Relaxed structures: Ge2Si

In Ge2Si, every Si atom was replaced by C or Sn. Each began in the structure of Ge2Si, and the atoms and the lattice relaxed within its symmetry.

Ge2C (I4/mmm), unstable to distortion according to a learned potential, relaxed in rev-vdW-DF2 (VASP):
{"group": "I4/mmm", "cell": {"a": 2.902, "c": 10.698}, "sites": [["C", "2a", 0, 0, 0], ["Ge", "4e", 0, 0, 0.3811]]}

Ge2Sn (I4/mmm), unstable to distortion according to a learned potential, relaxed in rev-vdW-DF2 (VASP):
{"group": "I4/mmm", "cell": {"a": 3.528, "c": 10.52}, "sites": [["Ge", "4e", 0, 0, 0.3101], ["Sn", "2a", 0, 0, 0]]}
